Relaxed structures: In5N2As3

In In5N2As3, every As atom was replaced by P or Sb. Each began in the structure of In5N2As3, and the atoms and the lattice relaxed within its symmetry.

In5N2As3 (Imm2), relaxed in r2SCAN (VASP):
{"group": "Imm2", "cell": {"a": 3.979, "b": 20.431, "c": 5.518}, "sites": [["As", "2a", 0, 0, 0.0006], ["As", "4d", 0, 0.385, 0.9958], ["In", "2b", 0, 0.5, 0.7968], ["In", "4d", 0, 0.1169, 0.7954], ["In", "4d", 0, 0.284, 0.6953], ["N", "4d", 0, 0.2103, 0.9898]]}

In5N2As3 (Imm2), relaxed in PBEsol (VASP):
{"group": "Imm2", "cell": {"a": 3.945, "b": 20.374, "c": 5.517}, "sites": [["As", "2b", 0, 0.5, 0.0001], ["As", "4d", 0, 0.1154, 0.0054], ["In", "2a", 0, 0, 0.1996], ["In", "4d", 0, 0.2164, 0.3066], ["In", "4d", 0, 0.3828, 0.2027], ["N", "4d", 0, 0.2893, 0.0104]]}

In5N2P3 (Imm2), relaxed in r2SCAN (VASP):
{"group": "Imm2", "cell": {"a": 3.904, "b": 19.873, "c": 5.443}, "sites": [["In", "2a", 0, 0, 0.7889], ["In", "4d", 0, 0.2134, 0.7033], ["In", "4d", 0, 0.3863, 0.7867], ["N", "4d", 0, 0.2916, 0.9914], ["P", "2b", 0, 0.5, 0.003], ["P", "4d", 0, 0.1128, 0.9975]]}

In5N2Sb3 (Imm2), unstable to distortion according to a learned potential, relaxed in r2SCAN (VASP):
{"group": "Imm2", "cell": {"a": 3.328, "b": 24.428, "c": 5.798}, "sites": [["In", "2b", 0, 0.5, 0.8843], ["In", "4d", 0, 0.1246, 0.8897], ["In", "4d", 0, 0.2734, 0.6924], ["N", "4d", 0, 0.2147, 0.9642], ["Sb", "2a", 0, 0, 0.9056], ["Sb", "4d", 0, 0.3785, 0.9337]]}

In5N2Sb3 (Imm2), unstable to distortion according to a learned potential, relaxed in PBEsol (VASP):
{"group": "Imm2", "cell": {"a": 3.295, "b": 24.356, "c": 5.725}, "sites": [["In", "2b", 0, 0.5, 0.8802], ["In", "4d", 0, 0.1236, 0.8969], ["In", "4d", 0, 0.2734, 0.6941], ["N", "4d", 0, 0.2138, 0.9633], ["Sb", "2a", 0, 0, 0.8979], ["Sb", "4d", 0, 0.3793, 0.9318]]}

In5N2Sb3 (Imm2), held on the lattice of In5N2As3, relaxed in r2SCAN (VASP):
{"group": "Imm2", "cell": {"a": 3.979, "b": 20.43, "c": 5.518}, "sites": [["In", "2b", 0, 0.5, 0.848], ["In", "4d", 0, 0.1213, 0.8219], ["In", "4d", 0, 0.2755, 0.6531], ["N", "4d", 0, 0.2165, 0.9822], ["Sb", "2a", 0, 0, 0.0124], ["Sb", "4d", 0, 0.376, 0.9877]]}

In5N2Sb3 (Imm2), held on the lattice of In5N2As3, relaxed in PBEsol (VASP):
{"group": "Imm2", "cell": {"a": 3.945, "b": 20.374, "c": 5.517}, "sites": [["In", "2a", 0, 0, 0.1315], ["In", "4d", 0, 0.2268, 0.357], ["In", "4d", 0, 0.3797, 0.1753], ["N", "4d", 0, 0.2831, 0.0229], ["Sb", "2b", 0, 0.5, 0.9756], ["Sb", "4d", 0, 0.1264, 0.0162]]}
